Relaxed structures: Sr7In3O2

A uniaxial stress strained Sr7In3O2 along [100]. Positive strain is tensile. Indices refer to the conventional cell of the ordered crystal (Cmmm). The atoms and the rest of the lattice relaxed, so that the only stress is the imposed one.

Sr7In3O2 (Cmmm), relaxed in PBEsol (VASP):
{"group": "Cmmm", "cell": {"a": 5.077, "b": 25.191, "c": 5.207}, "sites": [["In", "2c", 0, 0.5, 0.5], ["In", "4j", 0, 0.2923, 0.5], ["O", "4i", 0, 0.1032, 0], ["Sr", "2a", 0, 0, 0], ["Sr", "4i", 0, 0.2019, 0], ["Sr", "4i", 0, 0.3996, 0], ["Sr", "4j", 0, 0.102, 0.5]]}

Sr7In3O2 (Cmmm), -2% uniaxial strain along [100], relaxed in r2SCAN (VASP):
{"group": "Cmmm", "cell": {"a": 5.027, "b": 25.604, "c": 5.298}, "sites": [["In", "2c", 0, 0.5, 0.5], ["In", "4j", 0, 0.2913, 0.5], ["O", "4i", 0, 0.1032, 0], ["Sr", "2a", 0, 0, 0], ["Sr", "4i", 0, 0.2015, 0], ["Sr", "4i", 0, 0.3998, 0], ["Sr", "4j", 0, 0.102, 0.5]]}

Sr7In3O2 (Cmmm), -2% uniaxial strain along [100], relaxed in PBEsol (VASP):
{"group": "Cmmm", "cell": {"a": 4.975, "b": 25.329, "c": 5.241}, "sites": [["In", "2c", 0, 0.5, 0.5], ["In", "4j", 0, 0.2918, 0.5], ["O", "4i", 0, 0.1033, 0], ["Sr", "2a", 0, 0, 0], ["Sr", "4i", 0, 0.2019, 0], ["Sr", "4i", 0, 0.3995, 0], ["Sr", "4j", 0, 0.1024, 0.5]]}

Sr7In3O2 (Cmmm), -1% uniaxial strain along [100], relaxed in r2SCAN (VASP):
{"group": "Cmmm", "cell": {"a": 5.079, "b": 25.534, "c": 5.282}, "sites": [["In", "2c", 0, 0.5, 0.5], ["In", "4j", 0, 0.2916, 0.5], ["O", "4i", 0, 0.1032, 0], ["Sr", "2a", 0, 0, 0], ["Sr", "4i", 0, 0.2016, 0], ["Sr", "4i", 0, 0.3998, 0], ["Sr", "4j", 0, 0.1018, 0.5]]}

Sr7In3O2 (Cmmm), -1% uniaxial strain along [100], relaxed in PBEsol (VASP):
{"group": "Cmmm", "cell": {"a": 5.025, "b": 25.257, "c": 5.224}, "sites": [["In", "2c", 0, 0.5, 0.5], ["In", "4j", 0, 0.292, 0.5], ["O", "4i", 0, 0.1033, 0], ["Sr", "2a", 0, 0, 0], ["Sr", "4i", 0, 0.2019, 0], ["Sr", "4i", 0, 0.3995, 0], ["Sr", "4j", 0, 0.1022, 0.5]]}

Sr7In3O2 (Cmmm), +1% uniaxial strain along [100], relaxed in r2SCAN (VASP):
{"group": "Cmmm", "cell": {"a": 5.181, "b": 25.4, "c": 5.252}, "sites": [["In", "2c", 0, 0.5, 0.5], ["In", "4j", 0, 0.2924, 0.5], ["O", "4i", 0, 0.1031, 0], ["Sr", "2a", 0, 0, 0], ["Sr", "4i", 0, 0.2017, 0], ["Sr", "4i", 0, 0.3999, 0], ["Sr", "4j", 0, 0.1013, 0.5]]}

Sr7In3O2 (Cmmm), +1% uniaxial strain along [100], relaxed in PBEsol (VASP):
{"group": "Cmmm", "cell": {"a": 5.127, "b": 25.131, "c": 5.189}, "sites": [["In", "2c", 0, 0.5, 0.5], ["In", "4j", 0, 0.2927, 0.5], ["O", "4i", 0, 0.1032, 0], ["Sr", "2a", 0, 0, 0], ["Sr", "4i", 0, 0.202, 0], ["Sr", "4i", 0, 0.3997, 0], ["Sr", "4j", 0, 0.1018, 0.5]]}

Sr7In3O2 (Cmmm), +2% uniaxial strain along [100], relaxed in r2SCAN (VASP):
{"group": "Cmmm", "cell": {"a": 5.232, "b": 25.336, "c": 5.237}, "sites": [["In", "2c", 0, 0.5, 0.5], ["In", "4j", 0, 0.2928, 0.5], ["O", "4i", 0, 0.103, 0], ["Sr", "2a", 0, 0, 0], ["Sr", "4i", 0, 0.2017, 0], ["Sr", "4i", 0, 0.3999, 0], ["Sr", "4j", 0, 0.1011, 0.5]]}

Sr7In3O2 (Cmmm), +2% uniaxial strain along [100], relaxed in PBEsol (VASP):
{"group": "Cmmm", "cell": {"a": 5.178, "b": 25.071, "c": 5.173}, "sites": [["In", "2c", 0, 0.5, 0.5], ["In", "4j", 0, 0.2932, 0.5], ["O", "4i", 0, 0.1031, 0], ["Sr", "2a", 0, 0, 0], ["Sr", "4i", 0, 0.2021, 0], ["Sr", "4i", 0, 0.3998, 0], ["Sr", "4j", 0, 0.1015, 0.5]]}

Sr7In3O2 (Cmmm), +2% uniaxial strain along [100], other dimensions held, relaxed in r2SCAN (VASP):
{"group": "Cmmm", "cell": {"a": 5.232, "b": 25.463, "c": 5.267}, "sites": [["In", "2c", 0, 0.5, 0.5], ["In", "4j", 0, 0.2926, 0.5], ["O", "4i", 0, 0.103, 0], ["Sr", "2a", 0, 0, 0], ["Sr", "4i", 0, 0.2015, 0], ["Sr", "4i", 0, 0.4, 0], ["Sr", "4j", 0, 0.101, 0.5]]}

Sr7In3O2 (Cmmm), +2% uniaxial strain along [100], other dimensions held, relaxed in PBEsol (VASP):
{"group": "Cmmm", "cell": {"a": 5.178, "b": 25.193, "c": 5.207}, "sites": [["In", "2c", 0, 0.5, 0.5], ["In", "4j", 0, 0.2929, 0.5], ["O", "4i", 0, 0.1031, 0], ["Sr", "2a", 0, 0, 0], ["Sr", "4i", 0, 0.2018, 0], ["Sr", "4i", 0, 0.3998, 0], ["Sr", "4j", 0, 0.1014, 0.5]]}
